Relaxed structures: TiPdGeSi

In TiPdGeSi, every Ti atom was replaced by Zr, Hf or Ta. Each began in the structure of TiPdGeSi, and the atoms and the lattice relaxed within its symmetry.

TiPdGeSi (Pmn21), relaxed in PBEsol (our DFT code):
{"group": "Pmn2_1", "cell": {"a": 3.497, "b": 5.586, "c": 6.413}, "sites": [["Ge", "2a", 0, 0.8999, 0.4332], ["Pd", "2a", 0, 0.2743, 0.6802], ["Si", "2a", 0, 0.4155, 0.0687], ["Ti", "2a", 0, 0.7717, 0.8179]]}

TiPdGeSi (Pmn21), relaxed in optPBE-vdW (VASP):
{"group": "Pmn2_1", "cell": {"a": 3.549, "b": 5.685, "c": 6.543}, "sites": [["Ge", "2a", 0, 0.9038, 0.4348], ["Pd", "2a", 0, 0.2737, 0.6821], ["Si", "2a", 0, 0.4171, 0.0681], ["Ti", "2a", 0, 0.769, 0.8151]]}

TiPdGeSi (Pmn21), relaxed in r2SCAN (our DFT code):
{"group": "Pmn2_1", "cell": {"a": 3.51, "b": 5.616, "c": 6.503}, "sites": [["Ge", "2a", 0, 0.9013, 0.4358], ["Pd", "2a", 0, 0.2733, 0.6837], ["Si", "2a", 0, 0.4159, 0.0664], ["Ti", "2a", 0, 0.7699, 0.8141]]}

TiPdGeSi (Pmn21), relaxed in HSE06 (our DFT code):
{"group": "Pmn2_1", "cell": {"a": 3.489, "b": 5.614, "c": 6.502}, "sites": [["Ge", "2a", 0, 0.9003, 0.4362], ["Pd", "2a", 0, 0.2707, 0.6843], ["Si", "2a", 0, 0.4177, 0.0675], ["Ti", "2a", 0, 0.7694, 0.812]]}

TiPdGeSi (Pmn21), relaxed in HSE12 (our DFT code):
{"group": "Pmn2_1", "cell": {"a": 3.479, "b": 5.608, "c": 6.503}, "sites": [["Ge", "2a", 0, 0.9001, 0.4367], ["Pd", "2a", 0, 0.2699, 0.685], ["Si", "2a", 0, 0.4179, 0.0674], ["Ti", "2a", 0, 0.7692, 0.8109]]}

ZrPdGeSi (Pmn21), relaxed in PBEsol (our DFT code):
{"group": "Pmn2_1", "cell": {"a": 4.064, "b": 5.917, "c": 5.354}, "sites": [["Ge", "2a", 0, 0.7957, 0.3532], ["Pd", "2a", 0, 0.3996, 0.6502], ["Si", "2a", 0, 0.3597, 0.14], ["Zr", "2a", 0, 0.8932, 0.8567]]}

ZrPdGeSi (Pmn21), relaxed in optPBE-vdW (VASP):
{"group": "Pmn2_1", "cell": {"a": 4.081, "b": 6.169, "c": 5.489}, "sites": [["Ge", "2a", 0, 0.8221, 0.3444], ["Pd", "2a", 0, 0.3879, 0.6722], ["Si", "2a", 0, 0.3784, 0.1368], ["Zr", "2a", 0, 0.8741, 0.8466]]}

ZrPdGeSi (Pmn21), relaxed in r2SCAN (our DFT code):
{"group": "Pmn2_1", "cell": {"a": 4.042, "b": 6.06, "c": 5.405}, "sites": [["Ge", "2a", 0, 0.8009, 0.3497], ["Pd", "2a", 0, 0.4007, 0.6612], ["Si", "2a", 0, 0.3616, 0.1358], ["Zr", "2a", 0, 0.8896, 0.8532]]}

ZrPdGeSi (Pmn21), relaxed in HSE12 (our DFT code):
{"group": "Pmn2_1", "cell": {"a": 4.021, "b": 6.018, "c": 5.373}, "sites": [["Ge", "2a", 0, 0.792, 0.3506], ["Pd", "2a", 0, 0.4051, 0.6508], ["Si", "2a", 0, 0.3561, 0.1423], ["Zr", "2a", 0, 0.8969, 0.8563]]}

HfPdGeSi (Pmn21), relaxed in optPBE-vdW (VASP):
{"group": "Pmn2_1", "cell": {"a": 3.679, "b": 5.821, "c": 6.667}, "sites": [["Ge", "2a", 0, 0.8852, 0.426], ["Hf", "2a", 0, 0.7771, 0.8244], ["Pd", "2a", 0, 0.2793, 0.6808], ["Si", "2a", 0, 0.4106, 0.0688]]}

HfPdGeSi (Pmn21), relaxed in HSE12 (our DFT code):
{"group": "Pmn2_1", "cell": {"a": 3.624, "b": 5.757, "c": 6.632}, "sites": [["Ge", "2a", 0, 0.8789, 0.4265], ["Hf", "2a", 0, 0.7795, 0.8235], ["Pd", "2a", 0, 0.2777, 0.6834], ["Si", "2a", 0, 0.4097, 0.0667]]}

TaPdGeSi (Pmn21), relaxed in optPBE-vdW (VASP):
{"group": "Pmn2_1", "cell": {"a": 3.033, "b": 6.241, "c": 7.008}, "sites": [["Ge", "2a", 0, 0.9281, 0.4567], ["Pd", "2a", 0, 0.2708, 0.6873], ["Si", "2a", 0, 0.4414, 0.0481], ["Ta", "2a", 0, 0.7568, 0.808]]}

TaPdGeSi (Pmn21), relaxed in r2SCAN (our DFT code):
{"group": "Pmn2_1", "cell": {"a": 3.004, "b": 6.128, "c": 6.971}, "sites": [["Ge", "2a", 0, 0.9242, 0.4563], ["Pd", "2a", 0, 0.2711, 0.6874], ["Si", "2a", 0, 0.4402, 0.0482], ["Ta", "2a", 0, 0.7584, 0.8081]]}

TaPdGeSi (Pmn21), relaxed in HSE06 (our DFT code):
{"group": "Pmn2_1", "cell": {"a": 2.962, "b": 6.143, "c": 7.014}, "sites": [["Ge", "2a", 0, 0.9251, 0.4579], ["Pd", "2a", 0, 0.2653, 0.6885], ["Si", "2a", 0, 0.4436, 0.0476], ["Ta", "2a", 0, 0.7565, 0.806]]}

TaPdGeSi (Pmn21), relaxed in HSE12 (our DFT code):
{"group": "Pmn2_1", "cell": {"a": 2.955, "b": 6.128, "c": 7.016}, "sites": [["Ge", "2a", 0, 0.9252, 0.4583], ["Pd", "2a", 0, 0.2645, 0.6888], ["Si", "2a", 0, 0.4437, 0.0473], ["Ta", "2a", 0, 0.7565, 0.8056]]}

HfPdGeSi (Pmn21), held on the lattice of TiPdGeSi, relaxed in PBEsol (our DFT code):
{"group": "Pmn2_1", "cell": {"a": 3.498, "b": 5.586, "c": 6.412}, "sites": [["Ge", "2a", 0, 0.8779, 0.4253], ["Hf", "2a", 0, 0.7825, 0.8281], ["Pd", "2a", 0, 0.283, 0.6774], ["Si", "2a", 0, 0.4079, 0.0691]]}

HfPdGeSi (Pmn21), held on the lattice of TiPdGeSi, relaxed in optPBE-vdW (VASP):
{"group": "Pmn2_1", "cell": {"a": 3.55, "b": 5.686, "c": 6.541}, "sites": [["Ge", "2a", 0, 0.8818, 0.4274], ["Hf", "2a", 0, 0.7791, 0.8268], ["Pd", "2a", 0, 0.281, 0.6778], ["Si", "2a", 0, 0.4077, 0.068]]}

HfPdGeSi (Pmn21), held on the lattice of TiPdGeSi, relaxed in r2SCAN (our DFT code):
{"group": "Pmn2_1", "cell": {"a": 3.511, "b": 5.615, "c": 6.503}, "sites": [["Ge", "2a", 0, 0.8799, 0.4284], ["Hf", "2a", 0, 0.7798, 0.8258], ["Pd", "2a", 0, 0.2813, 0.6793], ["Si", "2a", 0, 0.4071, 0.0665]]}

HfPdGeSi (Pmn21), held on the lattice of TiPdGeSi, relaxed in HSE12 (our DFT code):
{"group": "Pmn2_1", "cell": {"a": 3.479, "b": 5.608, "c": 6.503}, "sites": [["Ge", "2a", 0, 0.8769, 0.4284], ["Hf", "2a", 0, 0.7809, 0.8257], ["Pd", "2a", 0, 0.2794, 0.6795], ["Si", "2a", 0, 0.4081, 0.0663]]}
